Relaxed structures: In2SeS

Sheets with different numbers of (001) layers were taken from layered In2SeS, stacked as in the bulk. Indices refer to the conventional cell of the ordered crystal (Cm). Each sheet stands free in vacuum, and its atoms and in-plane lattice relaxed.

In2SeS (Cm), relaxed in r2SCAN+D3(BJ) (VASP):
{"group": "Cm", "cell": {"a": 11.607, "b": 4.025, "c": 4.643, "beta": 110.44}, "sites": [["In", "2a", 0.1152, 0, 0.9753], ["In", "2a", 0.3871, 0.5, 0.0458], ["S", "2a", 0.3403, 0, 0.3336], ["Se", "2a", 0.1574, 0.5, 0.6452]]}

In2SeS (Cm), relaxed in PBE+D3(BJ) (GPAW):
{"group": "Cm", "cell": {"a": 11.716, "b": 4.042, "c": 4.42, "beta": 110.81}, "sites": [["In", "2a", 0.1171, 0, 0.9922], ["In", "2a", 0.3853, 0.5, 0.0304], ["S", "2a", 0.3443, 0, 0.3483], ["Se", "2a", 0.1533, 0.5, 0.6291]]}

A sheet of In2SeS (Cm), 1 layer, relaxed in r2SCAN+D3(BJ) (VASP):
4
Lattice="3.9678 0 0 -1.9839 5.5098 0 0 0 15.9747" pbc="T T F"
Se 1.984 2.394 6.366
In 0 1.339 7.749
In 1.984 4.162 8.414
S 0 3.124 9.611

A sheet of In2SeS (Cm), 1 layer, relaxed in PBE+D3(BJ) (GPAW):
4
Lattice="3.9643 0 0 -1.9822 5.5114 0 0 0 15.9747" pbc="T T F"
Se 1.982 2.406 6.343
In 0 1.339 7.746
In 1.982 4.163 8.419
S 0 3.115 9.632

A sheet of In2SeS (Cm), 2 layers, relaxed in r2SCAN+D3(BJ) (VASP):
8
Lattice="3.9793 0 0 -1.9896 5.6322 0 0 0 20.1079" pbc="T T F"
Se 1.99 2.513 6.128
In 0 1.457 7.52
In 1.99 4.369 8.076
S 0 3.329 9.289
Se 1.99 0.811 10.832
In 1.99 5.379 12.213
In 1.99 2.661 12.778
S 0 1.615 13.979

A sheet of In2SeS (Cm), 2 layers, relaxed in PBE+D3(BJ) (GPAW):
8
Lattice="3.9786 0 0 -1.9893 5.6493 0 0 0 20.1079" pbc="T T F"
Se 1.989 2.508 6.191
In 0 1.444 7.608
In 1.989 4.368 8.145
S 0 3.329 9.384
Se 1.989 0.827 10.739
In 1.989 5.407 12.143
In 1.989 2.686 12.691
S 0 1.632 13.913

A sheet of In2SeS (Cm), 3 layers, relaxed in r2SCAN+D3(BJ) (VASP):
12
Lattice="3.9895 0 0 -1.9947 5.6815 0 0 0 24.2412" pbc="T T F"
Se 1.995 2.586 5.964
In 0 1.53 7.357
In 1.995 4.472 7.882
S 0 3.434 9.098
Se 1.995 0.882 10.581
In 1.995 5.519 11.985
In 1.995 2.798 12.432
S 0 1.771 13.667
Se 0 4.904 15.16
In 1.995 3.84 16.541
In 1.995 1.104 17.077
S 0 0.056 18.277

A sheet of In2SeS (Cm), 3 layers, relaxed in PBE+D3(BJ) (GPAW):
12
Lattice="3.9866 0 0 -1.9933 5.6988 0 0 0 24.2412" pbc="T T F"
Se 1.993 2.573 6.088
In 0 1.508 7.505
In 1.993 4.463 8.013
S 0 3.423 9.254
Se 1.993 0.875 10.569
In 1.993 5.535 12.007
In 1.993 2.81 12.41
S 0 1.789 13.68
Se 0 4.942 15.005
In 1.993 3.872 16.41
In 1.993 1.133 16.929
S 0 0.076 18.15
